Relaxed structures: Si4C

Hydrostatic pressure was applied to Si4C. The atoms and the lattice relaxed at each pressure.

Si4C (C2/m), unstable to distortion according to a learned potential, relaxed in PBEsol (VASP):
{"group": "C2/m", "cell": {"a": 11.739, "b": 3.606, "c": 8.709, "beta": 119.31}, "sites": [["C", "4i", 0.2141, 0.5, 0.9502], ["Si", "4i", 0.0353, 0.5, 0.8934], ["Si", "4i", 0.0879, 0, 0.2702], ["Si", "4i", 0.1116, 0, 0.5517], ["Si", "4i", 0.2147, 0.5, 0.7335]]}

Si4C (C2/m), at 3 GPa, relaxed in PBEsol (VASP):
{"group": "C2/m", "cell": {"a": 11.647, "b": 3.559, "c": 8.651, "beta": 119.23}, "sites": [["C", "4i", 0.2151, 0.5, 0.9519], ["Si", "4i", 0.036, 0.5, 0.8943], ["Si", "4i", 0.0882, 0, 0.2707], ["Si", "4i", 0.1117, 0, 0.5518], ["Si", "4i", 0.2151, 0.5, 0.7347]]}

Si4C (C2/m), at 6 GPa, relaxed in PBEsol (VASP):
{"group": "C2/m", "cell": {"a": 11.563, "b": 3.514, "c": 8.6, "beta": 119.12}, "sites": [["C", "4i", 0.216, 0.5, 0.9535], ["Si", "4i", 0.0366, 0.5, 0.8951], ["Si", "4i", 0.0886, 0, 0.2713], ["Si", "4i", 0.1118, 0, 0.5518], ["Si", "4i", 0.2155, 0.5, 0.7359]]}

Si4C (C2/m), at 9 GPa, relaxed in PBEsol (VASP):
{"group": "C2/m", "cell": {"a": 11.486, "b": 3.472, "c": 8.555, "beta": 118.99}, "sites": [["C", "4i", 0.2168, 0.5, 0.9549], ["Si", "4i", 0.0371, 0.5, 0.8958], ["Si", "4i", 0.0889, 0, 0.272], ["Si", "4i", 0.1118, 0, 0.5518], ["Si", "4i", 0.2159, 0.5, 0.7371]]}
